Relaxed structures: Ga2CS

Biaxial strain was applied to Ga2CS in the (10-10) plane. Positive strain is tensile. Indices refer to the conventional cell of the ordered crystal (P3m1). The atoms and the rest of the lattice relaxed, so that the only stress is the imposed one.

Ga2CS (P3m1), relaxed in PBEsol (GPAW) (doubtful):
{"group": "P3m1", "cell": {"a": 3.499, "c": 6.135}, "sites": [["C", "1a", 0, 0, 0.3854], ["Ga", "1a", 0, 0, 0.0639], ["Ga", "1b", "1/3", "2/3", 0.4433], ["S", "1b", "1/3", "2/3", 0.8674]]}

Ga2CS (P3m1), +1.2% biaxial strain in the (10-10) plane, relaxed in PBEsol (GPAW) (doubtful):
{"group": "Cm", "cell": {"a": 6.026, "b": 3.541, "c": 6.208, "beta": 90.05}, "sites": [["C", "2a", 0.1649, 0.5, 0.616], ["Ga", "2a", 0, 0, 0.5588], ["Ga", "2a", 0.1663, 0.5, 0.9353], ["S", "2a", 0.0021, 0, 0.13]]}

Ga2CS (P3m1), +2.4% biaxial strain in the (10-10) plane, relaxed in PBEsol (GPAW) (doubtful):
{"group": "Cm", "cell": {"a": 5.994, "b": 3.583, "c": 6.282, "beta": 90.09}, "sites": [["C", "2a", 0.3369, 0, 0.3826], ["Ga", "2a", 0.3339, 0, 0.0656], ["Ga", "2a", 0.5, 0.5, 0.4386], ["S", "2a", 0.4959, 0.5, 0.8732]]}

Ga2CS (P3m1), +3.6% biaxial strain in the (10-10) plane, relaxed in PBEsol (GPAW) (doubtful):
{"group": "Cm", "cell": {"a": 5.966, "b": 3.625, "c": 6.355, "beta": 90.11}, "sites": [["C", "2a", 0.1615, 0.5, 0.6189], ["Ga", "2a", 0.0001, 0, 0.5647], ["Ga", "2a", 0.1658, 0.5, 0.9334], ["S", "2a", 0.0059, 0, 0.123]]}

Ga2CS (P3m1), +3.6% biaxial strain in the (10-10) plane, other dimensions held, relaxed in PBEsol (GPAW) (doubtful):
{"group": "Cm", "cell": {"a": 6.06, "b": 3.625, "c": 6.355, "beta": 90.0}, "sites": [["C", "2a", 0.1634, 0.5, 0.6188], ["Ga", "2a", 0.0001, 0, 0.5656], ["Ga", "2a", 0.1661, 0.5, 0.9338], ["S", "2a", 0.0037, 0, 0.1218]]}
